Computed properties of Al2B3As4P (Cm)

This crystal was built from Al2B3P5 (Cm; itself made from BP by substitution) by replacing 80% of the P by As in an ordered pattern.

PBEsol: plane-wave DFT (GPAW), gave the structure
HSE06@PBE: hybrid DFT (GPAW), at the PBEsol geometry
PET-MAD-S 1.6+D3(BJ): machine-learned potential, relaxed for itself

Computing times, on virtual CPUs of a shared server
Method | k-points | One run
PBEsol (GPAW) | 7×7×7 | 3.2 min on 4 CPUs
HSE06@PBE (GPAW) | 4×4×4 | 12 min on 2 CPUs
PET-MAD-S 1.6+D3(BJ) | n/a | under 1 s on 1 CPU
One run is the wall time to compute the 10-atom cell from scratch, at fixed geometry with those k-points, plus any analysis of its bands, orbitals and charges, which differs between methods.

The HSE06@PBE k-mesh misses a band edge, which was reached by a step of 0.09 eV along the PBEsol bands. The formation energy's elemental references include orthorhombic P.

The crystal is monoclinic, Cm (No. 8), with a = 12.045 Å, b = 3.547 Å, c = 8.856 Å, β = 119.3°. Its sites are B 2a (0.9953, 0, 0.000), 2a (0.3922, 0, 0.607), 2a (0.6108, 0, 0.398); Al 2a (0.1884, 0, 0.770), 2a (0.8053, 0, 0.217); P 2a (0.2037, 0, 0.514); As 2a (0.4326, 0, 0.399), 2a (0.5820, 0, 0.142), 2a (0.8107, 0, 0.952), 2a (0.9791, 0, 0.753).

At 0 K, PET-MAD-S 1.6+D3(BJ) finds no imaginary vibration in a supercell of 40 atoms. Its PBEsol energy of mixing from Al2B3P5 and Al2B3As5 in the Cm structure is +12 meV/atom.

Property | Method and value
Band gap (eV) | PBEsol gives 0.27, HSE06@PBE gives 1.04
Formation energy (eV/atom) | PBEsol gives −0.060, PET-MAD-S 1.6+D3(BJ) gives −0.159
Volume per atom (Å³) | PBEsol gives 16.49, PET-MAD-S 1.6+D3(BJ) gives 16.32
Bulk modulus (GPa) | PET-MAD-S 1.6+D3(BJ) gives 102